Trigonal LaLuSbTe from first principles

This crystal was derived from LaYSbTe (R3m) by replacing Y by Lu.

We optimised the atoms and lattice with plane-wave r2SCAN in our DFT code, keeping the symmetry. For comparison we relaxed it with the hybrid HSE06 (our DFT code).

Computing times, on virtual CPUs of a shared AMD EPYC server
Method | k-points | One run
r2SCAN (our DFT code) | 11×11×11 | 2.1 min on 1 CPU
MS1 (VASP) | 11×11×11 | not given
r2SCAN+SOC (our DFT code) | 11×11×11 | 2.1 min on 8 CPUs
HSE06 (our DFT code) | 9×9×9 | 68 s on 8 CPUs
One run is the wall time to compute the 4-atom cell from scratch, at fixed geometry with those k-points, plus any analysis of its bands, orbitals and charges, which differs between methods.

The plasma energy is the unscreened one, from the bands' slopes on the Fermi surface, which was sampled on a fine grid of its own, and not on the k-mesh. It is not the plasmon's energy, which is shifted by transitions between bands. Among metals that have been measured, Drude fits to optical data mostly come within 10% of such values for simple and noble metals. They are up to about 40% lower for transition metals and their compounds, and lower still for strongly correlated ones. The mean over directions is a root mean square. The resistivity is only the part that phonons cause in a perfect, ordered crystal, by the Boltzmann equation with harmonic phonons and no thermal expansion. In tests, half of 74 compounds measured 1.1 to 2 times r2SCAN's value, or 1.2 to 2.1 times PBEsol's, in part from their defects. A quarter measured more, carbides often several times as much, and a few about a third less than was computed. The mean over directions is the inverse of the mean conductivity, and is near a polycrystal's value. HSE06 tends to make a metal's bands too wide and its moments too large, so a GGA is often nearer to measurement.

Formation energy (eV/atom): r2SCAN gives −1.513, HSE06 gives −1.511
Volume per atom (Å³): r2SCAN gives 31.14, HSE06 gives 30.99
Resistivity from phonons at 300 K (mean over directions), in μΩ cm: r2SCAN gives 22.4
Drude plasma energy (mean over directions), in eV: r2SCAN gives 4.08

It has no band gap in r2SCAN, and the states at the Fermi level are mainly La d and Lu d. It has none in HSE06 either. Local-orbital rev-vdW-DF2 in the program CP2K has no result, as it failed a test of convergence.

At 0 K, r2SCAN finds no imaginary vibration in a supercell of 256 atoms.

The crystal is trigonal, R3m (No. 160, hexagonal axes), with a = 4.436 Å, c = 21.932 Å. Its sites are Lu 3a (0, 0, 0.4930); Sb 3a (0, 0, 0.7542); Te 3a (0, 0, 0.2394); La 3a (0, 0, 0.0004).